Re4S3Te5 (P3m1)

Re4S3Te5 was modelled from Mo4S3Te5 (P3m1; itself made from MoTe2 by substitution) by replacing Mo by Re.

Method
Our DFT code relaxed the cell in rVV10, with our DFT code's soft PAW datasets, plane waves to 420 eV, Gaussian smearing of 0.1 eV. A copy was also relaxed with LDA (VASP).

Computing times, on virtual CPUs of a shared Intel Xeon (Granite Rapids) server
Method | k-points | One run
rVV10 (our DFT code) | 10×10×1 | 95 s on 1 CPU
LDA (VASP) | 10×10×1 | not given
HSE06 (our DFT code) | 6×6×1 | 2.1 min on 6 CPUs
One run is the wall time to compute the 12-atom cell from scratch, at fixed geometry with those k-points, plus any analysis of its bands, orbitals and charges, which differs between methods.

A machine-learned potential finds that this structure, once disturbed, distorts and gains at least 71 meV per atom. The density of states is a broadened average over interpolated bands, and can be 20% or more from the value at the Fermi level itself. The formation energy's elemental references include the S8 molecule. The geometry comes from the rVV10 functional, which tends to make lattice constants too large, by up to about 3%.

Structure
Trigonal, P3m1 (No. 156), with a = 3.387 Å, c = 27.312 Å
S 1b (1/3, 2/3, 0.1791), 1b (1/3, 2/3, 0.6937), 1a (0, 0, 0.9365)
Re 1a (0, 0, 0.1279), 1b (1/3, 2/3, 0.3668), 1a (0, 0, 0.6426), 1b (1/3, 2/3, 0.8853)
Te 1a (0, 0, 0.2965), 1b (1/3, 2/3, 0.0539), 1a (0, 0, 0.4378), 1a (0, 0, 0.8115), 1b (1/3, 2/3, 0.5684)

Properties
Property | rVV10 | LDA
Formation energy (eV/atom) | 0.077 | −0.036
Volume per atom (Å³) | 22.62 | 20.58
Bulk modulus (GPa) | 39 | n/a
Density of states within 0.4 eV of E_F (states/eV per atom) | 0.84 | 0.68
Shear modulus (GPa) | 17 | n/a
Highest phonon at Γ (cm⁻¹) | 349 | n/a

It has no band gap in rVV10, and the states at the Fermi level are mainly Re d.

Stability
At 0 K, rVV10 finds no imaginary vibration at the zone centre. In rVV10 it is unstable against its elements.